Relaxed structures: Bi2Se2Te

The amount of As in Bi2Se2Te was varied, by putting it in place of one Te atom in cells of 35 and 20 atoms. In each cell the atoms and the lattice relaxed.

Bi2Se2Te (R-3m), relaxed in PBE+D3(BJ) (GPAW):
{"group": "R-3m", "cell": {"a": 4.229, "c": 28.835}, "sites": [["Bi", "6c", 0, 0, 0.4062], ["Se", "6c", 0, 0, 0.2076], ["Te", "3a", 0, 0, 0]]}

As substituting for Te in Bi2Se2Te (R-3m), 14.3% As, relaxed in PBE+D3(BJ) (GPAW):
{"group": "R-3", "cell": {"a": 11.119, "c": 28.8}, "sites": [["As", "3a", 0, 0, 0], ["Bi", "6c", 0, 0, 0.4089], ["Bi", "18f", 0.045, 0.8171, 0.0679], ["Bi", "18f", 0.05, 0.8095, 0.2593], ["Se", "6c", 0, 0, 0.2066], ["Se", "18f", 0.0425, 0.8031, 0.4589], ["Se", "18f", 0.0468, 0.8109, 0.8751], ["Te", "18f", 0.0463, 0.8114, 0.6665]]}

As substituting for Te in Bi2Se2Te (R-3m), 25% As, relaxed in PBE+D3(BJ) (GPAW):
{"group": "R-3m", "cell": {"a": 8.367, "c": 28.602}, "sites": [["As", "3a", 0, 0, 0], ["Bi", "6c", 0, 0, 0.4083], ["Bi", "18h", 0.012, 0.506, 0.5969], ["Se", "6c", 0, 0, 0.2105], ["Se", "18h", 0.0035, 0.5018, 0.794], ["Te", "9e", 0, 0.5, 0]]}
